Relaxed structures: Sc2InAlN4

In Sc2InAlN4, every In atom was replaced by B or Y. Each began in the structure of Sc2InAlN4, and the atoms and the lattice relaxed within its symmetry.

Sc2InAlN4 (P3m1), relaxed in r2SCAN (our DFT code):
{"group": "P3m1", "cell": {"a": 3.431, "c": 10.708}, "sites": [["Al", "1a", 0, 0, 0.5089], ["In", "1b", "1/3", "2/3", 0.2585], ["N", "1a", 0, 0, 0.1878], ["N", "1a", 0, 0, 0.6827], ["N", "1b", "1/3", "2/3", 0.4656], ["N", "1b", "1/3", "2/3", 0.9313], ["Sc", "1a", 0, 0, 0.9902], ["Sc", "1b", "1/3", "2/3", 0.735]]}

Sc2InAlN4 (P3m1), relaxed in SCAN+rVV10 (VASP):
{"group": "P3m1", "cell": {"a": 3.425, "c": 10.712}, "sites": [["Al", "1a", 0, 0, 0.5088], ["In", "1b", "1/3", "2/3", 0.2597], ["N", "1a", 0, 0, 0.1886], ["N", "1a", 0, 0, 0.6817], ["N", "1b", "1/3", "2/3", 0.4659], ["N", "1b", "1/3", "2/3", 0.9306], ["Sc", "1a", 0, 0, 0.9905], ["Sc", "1b", "1/3", "2/3", 0.7343]]}

Sc2BAlN4 (P3m1), unstable to distortion according to a learned potential, relaxed in r2SCAN (our DFT code):
{"group": "P3m1", "cell": {"a": 3.213, "c": 10.138}, "sites": [["Al", "1a", 0, 0, 0.4704], ["B", "1b", "1/3", "2/3", 0.2796], ["N", "1a", 0, 0, 0.2328], ["N", "1a", 0, 0, 0.6557], ["N", "1b", "1/3", "2/3", 0.4247], ["N", "1b", "1/3", "2/3", 0.9417], ["Sc", "1a", 0, 0, 0.0219], ["Sc", "1b", "1/3", "2/3", 0.7332]]}

Sc2BAlN4 (P3m1), unstable to distortion according to a learned potential, relaxed in SCAN+rVV10 (VASP):
{"group": "P3m1", "cell": {"a": 3.206, "c": 10.151}, "sites": [["Al", "1a", 0, 0, 0.4707], ["B", "1b", "1/3", "2/3", 0.2799], ["N", "1a", 0, 0, 0.2329], ["N", "1a", 0, 0, 0.655], ["N", "1b", "1/3", "2/3", 0.4248], ["N", "1b", "1/3", "2/3", 0.9412], ["Sc", "1a", 0, 0, 0.0221], ["Sc", "1b", "1/3", "2/3", 0.7334]]}

Sc2YAlN4 (P3m1), relaxed in r2SCAN (our DFT code):
{"group": "P3m1", "cell": {"a": 3.631, "c": 9.759}, "sites": [["Al", "1a", 0, 0, 0.5128], ["N", "1a", 0, 0, 0.1847], ["N", "1a", 0, 0, 0.7052], ["N", "1b", "1/3", "2/3", 0.4813], ["N", "1b", "1/3", "2/3", 0.9435], ["Sc", "1a", 0, 0, 0.9689], ["Sc", "1b", "1/3", "2/3", 0.7275], ["Y", "1b", "1/3", "2/3", 0.2361]]}

Sc2YAlN4 (P3m1), relaxed in SCAN+rVV10 (VASP):
{"group": "P3m1", "cell": {"a": 3.639, "c": 9.651}, "sites": [["Al", "1a", 0, 0, 0.5105], ["N", "1a", 0, 0, 0.1873], ["N", "1a", 0, 0, 0.7054], ["N", "1b", "1/3", "2/3", 0.4813], ["N", "1b", "1/3", "2/3", 0.9454], ["Sc", "1a", 0, 0, 0.9685], ["Sc", "1b", "1/3", "2/3", 0.7264], ["Y", "1b", "1/3", "2/3", 0.2352]]}

Sc2YAlN4 (P3m1), held on the lattice of Sc2InAlN4, relaxed in r2SCAN (our DFT code):
{"group": "P3m1", "cell": {"a": 3.431, "c": 10.71}, "sites": [["Al", "1a", 0, 0, 0.5164], ["N", "1a", 0, 0, 0.1782], ["N", "1a", 0, 0, 0.6888], ["N", "1b", "1/3", "2/3", 0.4732], ["N", "1b", "1/3", "2/3", 0.9304], ["Sc", "1a", 0, 0, 0.9833], ["Sc", "1b", "1/3", "2/3", 0.7352], ["Y", "1b", "1/3", "2/3", 0.2545]]}

Sc2YAlN4 (P3m1), held on the lattice of Sc2InAlN4, relaxed in PBEsol (our DFT code):
{"group": "P3m1", "cell": {"a": 3.426, "c": 10.616}, "sites": [["Al", "1a", 0, 0, 0.5158], ["N", "1a", 0, 0, 0.1781], ["N", "1a", 0, 0, 0.6906], ["N", "1b", "1/3", "2/3", 0.4732], ["N", "1b", "1/3", "2/3", 0.9312], ["Sc", "1a", 0, 0, 0.9823], ["Sc", "1b", "1/3", "2/3", 0.7351], ["Y", "1b", "1/3", "2/3", 0.2536]]}

Sc2YAlN4 (P3m1), held on the lattice of Sc2InAlN4, relaxed in SCAN+rVV10 (VASP):
{"group": "P3m1", "cell": {"a": 3.425, "c": 10.713}, "sites": [["Al", "1a", 0, 0, 0.5161], ["N", "1a", 0, 0, 0.1789], ["N", "1a", 0, 0, 0.688], ["N", "1b", "1/3", "2/3", 0.4739], ["N", "1b", "1/3", "2/3", 0.9297], ["Sc", "1a", 0, 0, 0.9832], ["Sc", "1b", "1/3", "2/3", 0.7345], ["Y", "1b", "1/3", "2/3", 0.2556]]}
